Zr5TaAl3C3 (Cm)

Zr5TaAl3C3 was modelled from Ti2AlC (R3m) by replacing Ti by Zr, then replacing 16.7% of the Zr by Ta in an ordered pattern.

The DFT code relaxed the cell in r2SCAN, with the DFT code's soft PAW datasets, plane waves to 500 eV, Gaussian smearing of 0.1 eV. A copy was also relaxed with the hybrid HSE03 and PBEsol.

Computing times, on virtual CPUs of a shared AMD EPYC server
Method | k-points | One run
r2SCAN | 7×7×5 | 2.6 min on 1 CPU
PBEsol | 7×7×5 | 1.7 min on 1 CPU
r2SCAN+SOC | 7×7×5 | 3.9 min on 2 CPUs
HSE03 | 7×7×5 | 4.1 min on 8 CPUs
One run is the wall time to compute the 12-atom cell from scratch, at fixed geometry with those k-points, plus any analysis of its bands, orbitals and charges, which differs between methods.

The formation energy's elemental references include diamond-cubic C. HSE03 tends to make a metal's bands too wide and its moments too large, so a GGA is often nearer to measurement. HSE03 is the screened hybrid HSE with about the range that was first printed for it, which is shorter than HSE06's. The density of states is a broadened average over interpolated bands, and can be 20% or more from the value at the Fermi level itself.

Monoclinic, Cm (No. 8), with a = 5.667 Å, b = 9.817 Å, c = 7.464 Å, β = 104.7°
C 4b (0.390, 0.336, 0.158), 2a (0.378, 0, 0.159)
Al 4b (0.042, 0.150, 0.671), 2a (0.586, 0, 0.671)
Ta 2a (0.003, 0, 0.004)
Zr 4b (0.494, 0.167, 0.984), 4b (0.284, 0.169, 0.345), 2a (0.773, 0, 0.334)

Property | Method and value
Formation energy (eV/atom) | r2SCAN gives −0.739, PBEsol gives −0.686
Volume per atom (Å³) | r2SCAN gives 16.74, HSE03 gives 16.64, PBEsol gives 16.38
Bulk modulus (GPa) | PBEsol gives 138
Density of states within 0.4 eV of E_F (states/eV per atom) | r2SCAN gives 0.41, HSE03 gives 0.36, PBEsol gives 0.45

It has no band gap in r2SCAN, and the states at the Fermi level are mainly Zr d. It has none in HSE03 either.

At 0 K, r2SCAN finds no imaginary vibration at the zone centre, though the machine-learned potential PET-MAD-S 1.6 finds it unstable, with imaginary vibration at the zone centre (down to 51i cm⁻¹). Its r2SCAN energy of mixing from Zr2AlC and Ta2AlC in the R3m structure is −10 meV/atom.